Relaxed structures: MnFeCo3Ni3

In MnFeCo3Ni3, every Ni atom was replaced by Pd or Pt. Each began in the structure of MnFeCo3Ni3, and the atoms and the lattice relaxed within its symmetry.

MnFeCo3Pd3 (Pmmm), held on the lattice of MnFeCo3Ni3, spin-polarized, relaxed in LDA (VASP):
{"group": "Pmmm", "cell": {"a": 3.397, "b": 3.47, "c": 6.824}, "sites": [["Co", "1f", 0.5, 0.5, 0], ["Co", "2s", 0.5, 0, 0.2356], ["Fe", "1c", 0, 0, 0.5], ["Mn", "1a", 0, 0, 0], ["Pd", "1h", 0.5, 0.5, 0.5], ["Pd", "2r", 0, 0.5, 0.2386]]}
